Relaxed structures: C26H8F4N4S2

Hydrostatic pressure was applied to C26H8F4N4S2. The atoms and the lattice relaxed at each pressure.

C26H8F4N4S2 (P21/c), relaxed in HSE06+D3 (VASP):
{"group": "P2_1/c", "cell": {"a": 7.91, "b": 7.129, "c": 18.912, "beta": 99.25}, "sites": [["C", "4e", 0.0454, 0.2051, 0.3782], ["C", "4e", 0.0967, 0.6728, 0.3805], ["C", "4e", 0.1238, 0.2, 0.3168], ["C", "4e", 0.134, 0.1514, 0.4437], ["C", "4e", 0.2689, 0.6199, 0.3785], ["C", "4e", 0.2908, 0.139, 0.3197], ["C", "4e", 0.3033, 0.0886, 0.4484], ["C", "4e", 0.3126, 0.6383, 0.3089], ["C", "4e", 0.3362, 0.5521, 0.5079], ["C", "4e", 0.3808, 0.0828, 0.3857], ["C", "4e", 0.3815, 0.5599, 0.4376], ["C", "4e", 0.4212, 0.0257, 0.5085], ["C", "4e", 0.4467, 0.0021, 0.0664], ["F", "4e", 0.1793, 0.604, 0.5162], ["F", "4e", 0.395, 0.5002, 0.6296], ["H", "4e", 0.0532, 0.2458, 0.266], ["H", "4e", 0.0749, 0.1573, 0.4915], ["H", "4e", 0.0858, 0.7477, 0.6266], ["H", "4e", 0.3502, 0.1366, 0.272], ["N", "4e", 0.0449, 0.218, 0.1231], ["N", "4e", 0.3362, 0.6613, 0.2508], ["S", "4e", 0.4094, 0.5017, 0.0981]]}

C26H8F4N4S2 (P21/c), relaxed in rVV10 (our DFT code):
{"group": "P2_1/c", "cell": {"a": 7.847, "b": 6.945, "c": 18.71, "beta": 98.78}, "sites": [["C", "4e", 0.0395, 0.207, 0.3758], ["C", "4e", 0.0906, 0.6782, 0.3797], ["C", "4e", 0.1204, 0.2018, 0.3134], ["C", "4e", 0.129, 0.1534, 0.4426], ["C", "4e", 0.2644, 0.6244, 0.3765], ["C", "4e", 0.2908, 0.1406, 0.3162], ["C", "4e", 0.3014, 0.09, 0.4473], ["C", "4e", 0.3098, 0.6441, 0.3061], ["C", "4e", 0.334, 0.5531, 0.5083], ["C", "4e", 0.3796, 0.5617, 0.4368], ["C", "4e", 0.3813, 0.0842, 0.3833], ["C", "4e", 0.4193, 0.0267, 0.5083], ["C", "4e", 0.4465, 0.003, 0.0678], ["F", "4e", 0.1735, 0.6058, 0.5175], ["F", "4e", 0.3931, 0.0004, 0.1326], ["H", "4e", 0.0491, 0.2475, 0.2616], ["H", "4e", 0.0689, 0.159, 0.4914], ["H", "4e", 0.0941, 0.7464, 0.6292], ["H", "4e", 0.3516, 0.1378, 0.2677], ["N", "4e", 0.053, 0.2254, 0.1226], ["N", "4e", 0.3355, 0.6689, 0.2469], ["S", "4e", 0.4035, 0.5007, 0.1001]]}

C26H8F4N4S2 (P21/c), relaxed in r2SCAN+D3(BJ) (our DFT code):
{"group": "P2_1/c", "cell": {"a": 7.861, "b": 6.915, "c": 18.801, "beta": 99.21}, "sites": [["C", "4e", 0.0417, 0.2082, 0.3768], ["C", "4e", 0.0931, 0.6766, 0.3799], ["C", "4e", 0.121, 0.2024, 0.3151], ["C", "4e", 0.1311, 0.1545, 0.4431], ["C", "4e", 0.2661, 0.6237, 0.3774], ["C", "4e", 0.2898, 0.1406, 0.318], ["C", "4e", 0.302, 0.0904, 0.4478], ["C", "4e", 0.3104, 0.643, 0.3077], ["C", "4e", 0.3352, 0.5544, 0.508], ["C", "4e", 0.3804, 0.0841, 0.3845], ["C", "4e", 0.3805, 0.5614, 0.4373], ["C", "4e", 0.4201, 0.0268, 0.5083], ["C", "4e", 0.4473, 0.0016, 0.067], ["F", "4e", 0.1779, 0.6082, 0.5167], ["F", "4e", 0.3959, 0.5023, 0.6306], ["H", "4e", 0.0496, 0.2482, 0.2638], ["H", "4e", 0.0722, 0.1608, 0.4913], ["H", "4e", 0.0906, 0.7442, 0.6282], ["H", "4e", 0.3497, 0.1375, 0.2701], ["N", "4e", 0.0498, 0.2214, 0.1229], ["N", "4e", 0.3351, 0.6672, 0.2493], ["S", "4e", 0.4069, 0.5003, 0.0989]]}

C26H8F4N4S2 (P21/c), at 0.5 GPa, relaxed in HSE06+D3 (VASP):
{"group": "P2_1/c", "cell": {"a": 7.832, "b": 6.979, "c": 18.689, "beta": 99.07}, "sites": [["C", "4e", 0.0417, 0.2056, 0.3762], ["C", "4e", 0.0916, 0.674, 0.3803], ["C", "4e", 0.1219, 0.2007, 0.3143], ["C", "4e", 0.1304, 0.1515, 0.4426], ["C", "4e", 0.2654, 0.6208, 0.3777], ["C", "4e", 0.2908, 0.1395, 0.3174], ["C", "4e", 0.3018, 0.0889, 0.4475], ["C", "4e", 0.3095, 0.6407, 0.3073], ["C", "4e", 0.3344, 0.5516, 0.5085], ["C", "4e", 0.3796, 0.5598, 0.4372], ["C", "4e", 0.3811, 0.083, 0.3842], ["C", "4e", 0.4202, 0.0259, 0.5085], ["C", "4e", 0.4467, 0.0023, 0.0674], ["F", "4e", 0.1758, 0.603, 0.517], ["F", "4e", 0.3955, 0.5005, 0.6316], ["H", "4e", 0.0513, 0.2473, 0.2628], ["H", "4e", 0.0702, 0.1572, 0.4908], ["H", "4e", 0.0911, 0.7473, 0.629], ["H", "4e", 0.3513, 0.1371, 0.2692], ["N", "4e", 0.0512, 0.2198, 0.1227], ["N", "4e", 0.3343, 0.6655, 0.2487], ["S", "4e", 0.4072, 0.5007, 0.099]]}

C26H8F4N4S2 (P21/c), at 0.5 GPa, relaxed in rVV10 (our DFT code):
{"group": "P2_1/c", "cell": {"a": 7.791, "b": 6.84, "c": 18.534, "beta": 98.6}, "sites": [["C", "4e", 0.0366, 0.206, 0.3743], ["C", "4e", 0.0861, 0.6773, 0.3799], ["C", "4e", 0.1189, 0.2016, 0.3114], ["C", "4e", 0.1263, 0.1524, 0.4418], ["C", "4e", 0.2612, 0.6245, 0.3761], ["C", "4e", 0.2908, 0.1407, 0.3144], ["C", "4e", 0.3003, 0.0897, 0.4466], ["C", "4e", 0.3067, 0.6456, 0.305], ["C", "4e", 0.3329, 0.5526, 0.5088], ["C", "4e", 0.378, 0.5614, 0.4365], ["C", "4e", 0.3817, 0.0842, 0.3821], ["C", "4e", 0.4186, 0.0268, 0.5083], ["C", "4e", 0.447, 0.003, 0.0687], ["F", "4e", 0.1713, 0.6055, 0.5185], ["F", "4e", 0.3943, 0.5005, 0.6344], ["H", "4e", 0.0477, 0.2477, 0.2592], ["H", "4e", 0.0654, 0.1574, 0.491], ["H", "4e", 0.0983, 0.7481, 0.631], ["H", "4e", 0.3526, 0.1382, 0.2655], ["N", "4e", 0.0586, 0.2239, 0.1219], ["N", "4e", 0.3335, 0.6725, 0.2455], ["S", "4e", 0.4018, 0.5002, 0.1009]]}

C26H8F4N4S2 (P21/c), at 0.5 GPa, relaxed in r2SCAN+D3(BJ) (our DFT code):
{"group": "P2_1/c", "cell": {"a": 7.791, "b": 6.802, "c": 18.606, "beta": 99.05}, "sites": [["C", "4e", 0.0379, 0.2083, 0.3754], ["C", "4e", 0.0887, 0.6768, 0.3796], ["C", "4e", 0.1187, 0.2034, 0.3132], ["C", "4e", 0.1277, 0.1542, 0.4423], ["C", "4e", 0.2633, 0.6242, 0.3767], ["C", "4e", 0.2895, 0.1422, 0.3162], ["C", "4e", 0.3005, 0.0906, 0.4472], ["C", "4e", 0.3082, 0.6452, 0.3063], ["C", "4e", 0.3335, 0.5536, 0.5083], ["C", "4e", 0.3791, 0.5613, 0.437], ["C", "4e", 0.3805, 0.085, 0.3833], ["C", "4e", 0.4192, 0.0268, 0.5083], ["C", "4e", 0.4471, 0.0019, 0.0679], ["F", "4e", 0.1746, 0.6069, 0.5172], ["F", "4e", 0.3959, 0.5021, 0.6323], ["H", "4e", 0.0471, 0.2497, 0.7615], ["H", "4e", 0.0678, 0.1594, 0.491], ["H", "4e", 0.096, 0.745, 0.6299], ["H", "4e", 0.3502, 0.1399, 0.2678], ["N", "4e", 0.0553, 0.222, 0.1227], ["N", "4e", 0.334, 0.6714, 0.2475], ["S", "4e", 0.4051, 0.5005, 0.0999]]}

C26H8F4N4S2 (P21/c), at 1 GPa, relaxed in HSE06+D3 (VASP):
{"group": "P2_1/c", "cell": {"a": 7.77, "b": 6.866, "c": 18.532, "beta": 99.04}, "sites": [["C", "4e", 0.0381, 0.2073, 0.3751], ["C", "4e", 0.0884, 0.6756, 0.3795], ["C", "4e", 0.1192, 0.2028, 0.3128], ["C", "4e", 0.1275, 0.1528, 0.4421], ["C", "4e", 0.2634, 0.6219, 0.3768], ["C", "4e", 0.2894, 0.1407, 0.3158], ["C", "4e", 0.3003, 0.0895, 0.447], ["C", "4e", 0.3083, 0.6426, 0.3059], ["C", "4e", 0.3331, 0.5517, 0.5085], ["C", "4e", 0.3786, 0.5601, 0.4367], ["C", "4e", 0.3804, 0.0834, 0.3832], ["C", "4e", 0.4196, 0.0264, 0.5085], ["C", "4e", 0.4464, 0.0021, 0.068], ["F", "4e", 0.173, 0.6032, 0.5171], ["F", "4e", 0.3949, 0.5011, 0.6328], ["H", "4e", 0.0482, 0.2494, 0.761], ["H", "4e", 0.067, 0.1583, 0.4908], ["H", "4e", 0.0958, 0.7452, 0.6301], ["H", "4e", 0.3502, 0.1384, 0.2672], ["N", "4e", 0.0554, 0.2223, 0.1232], ["N", "4e", 0.3343, 0.6684, 0.247], ["S", "4e", 0.4062, 0.5003, 0.0998]]}

C26H8F4N4S2 (P21/c), at 1 GPa, relaxed in r2SCAN+D3(BJ) (our DFT code):
{"group": "P2_1/c", "cell": {"a": 7.732, "b": 6.719, "c": 18.471, "beta": 99.15}, "sites": [["C", "4e", 0.0336, 0.21, 0.3749], ["C", "4e", 0.0857, 0.6782, 0.3785], ["C", "4e", 0.1147, 0.206, 0.3122], ["C", "4e", 0.1247, 0.1551, 0.4421], ["C", "4e", 0.2615, 0.6251, 0.3756], ["C", "4e", 0.2865, 0.1437, 0.3148], ["C", "4e", 0.2987, 0.091, 0.4468], ["C", "4e", 0.3077, 0.6472, 0.305], ["C", "4e", 0.3323, 0.5535, 0.5082], ["C", "4e", 0.3781, 0.5613, 0.4364], ["C", "4e", 0.3789, 0.0856, 0.3824], ["C", "4e", 0.4187, 0.027, 0.5084], ["C", "4e", 0.4466, 0.0021, 0.0683], ["F", "4e", 0.1718, 0.6067, 0.5169], ["F", "4e", 0.3947, 0.5024, 0.6331], ["H", "4e", 0.0424, 0.2455, 0.7602], ["H", "4e", 0.0651, 0.1601, 0.4913], ["H", "4e", 0.1012, 0.7425, 0.6304], ["H", "4e", 0.3472, 0.1418, 0.266], ["N", "4e", 0.0594, 0.2239, 0.1237], ["N", "4e", 0.3356, 0.6748, 0.2462], ["S", "4e", 0.4048, 0.5005, 0.1006]]}

C26H8F4N4S2 (P21/c), at 1.5 GPa, relaxed in HSE06+D3 (VASP):
{"group": "P2_1/c", "cell": {"a": 7.725, "b": 6.77, "c": 18.428, "beta": 99.07}, "sites": [["C", "4e", 0.0346, 0.2082, 0.3748], ["C", "4e", 0.0861, 0.6764, 0.3787], ["C", "4e", 0.1159, 0.2039, 0.3121], ["C", "4e", 0.125, 0.153, 0.442], ["C", "4e", 0.2621, 0.6221, 0.376], ["C", "4e", 0.287, 0.1417, 0.3148], ["C", "4e", 0.2989, 0.0899, 0.4468], ["C", "4e", 0.3079, 0.6436, 0.3049], ["C", "4e", 0.332, 0.5516, 0.5084], ["C", "4e", 0.378, 0.5599, 0.4362], ["C", "4e", 0.3791, 0.0836, 0.3826], ["C", "4e", 0.4191, 0.0265, 0.5086], ["C", "4e", 0.4459, 0.0019, 0.0683], ["F", "4e", 0.1706, 0.603, 0.5167], ["F", "4e", 0.394, 0.5018, 0.6335], ["H", "4e", 0.044, 0.2473, 0.7601], ["H", "4e", 0.0647, 0.1583, 0.491], ["H", "4e", 0.1001, 0.7442, 0.6305], ["H", "4e", 0.3476, 0.1396, 0.2659], ["N", "4e", 0.0585, 0.2237, 0.124], ["N", "4e", 0.3354, 0.6703, 0.2459], ["S", "4e", 0.4062, 0.5001, 0.1005]]}

C26H8F4N4S2 (P21/c), at 1.5 GPa, relaxed in rVV10 (our DFT code):
{"group": "P2_1/c", "cell": {"a": 7.703, "b": 6.684, "c": 18.332, "beta": 98.74}, "sites": [["C", "4e", 0.0305, 0.2084, 0.3731], ["C", "4e", 0.0809, 0.6787, 0.3786], ["C", "4e", 0.1136, 0.2051, 0.3096], ["C", "4e", 0.1217, 0.1534, 0.4412], ["C", "4e", 0.2579, 0.6253, 0.3747], ["C", "4e", 0.2874, 0.1431, 0.3124], ["C", "4e", 0.2978, 0.0903, 0.446], ["C", "4e", 0.3051, 0.6478, 0.3032], ["C", "4e", 0.3309, 0.5522, 0.5087], ["C", "4e", 0.3763, 0.5611, 0.4358], ["C", "4e", 0.3799, 0.0852, 0.3808], ["C", "4e", 0.4177, 0.027, 0.5084], ["C", "4e", 0.4465, 0.003, 0.0694], ["F", "4e", 0.1671, 0.6047, 0.5181], ["F", "4e", 0.3934, 0.5013, 0.6358], ["H", "4e", 0.0415, 0.246, 0.7571], ["H", "4e", 0.0609, 0.1579, 0.491], ["H", "4e", 0.1059, 0.7449, 0.6323], ["H", "4e", 0.3492, 0.1413, 0.2628], ["N", "4e", 0.0652, 0.2263, 0.1226], ["N", "4e", 0.3351, 0.6763, 0.2436], ["S", "4e", 0.4012, 0.0002, 0.602]]}

C26H8F4N4S2 (P21/c), at 1.5 GPa, relaxed in r2SCAN+D3(BJ) (our DFT code):
{"group": "P2_1/c", "cell": {"a": 7.69, "b": 6.642, "c": 18.352, "beta": 99.12}, "sites": [["C", "4e", 0.0309, 0.2105, 0.3742], ["C", "4e", 0.0832, 0.6786, 0.3781], ["C", "4e", 0.1125, 0.207, 0.3111], ["C", "4e", 0.1226, 0.1551, 0.4419], ["C", "4e", 0.2599, 0.6255, 0.3751], ["C", "4e", 0.2853, 0.1444, 0.3137], ["C", "4e", 0.2976, 0.0911, 0.4465], ["C", "4e", 0.3068, 0.648, 0.3041], ["C", "4e", 0.3314, 0.5533, 0.5083], ["C", "4e", 0.3774, 0.5613, 0.4361], ["C", "4e", 0.3783, 0.0858, 0.3817], ["C", "4e", 0.4182, 0.0271, 0.5085], ["C", "4e", 0.4464, 0.002, 0.0688], ["F", "4e", 0.1699, 0.6065, 0.517], ["F", "4e", 0.3946, 0.5031, 0.634], ["H", "4e", 0.0399, 0.2436, 0.759], ["H", "4e", 0.0629, 0.1598, 0.4914], ["H", "4e", 0.1046, 0.7419, 0.6312], ["H", "4e", 0.3461, 0.1429, 0.2646], ["N", "4e", 0.0626, 0.2246, 0.1239], ["N", "4e", 0.3362, 0.6763, 0.2451], ["S", "4e", 0.4043, 0.5001, 0.1013]]}
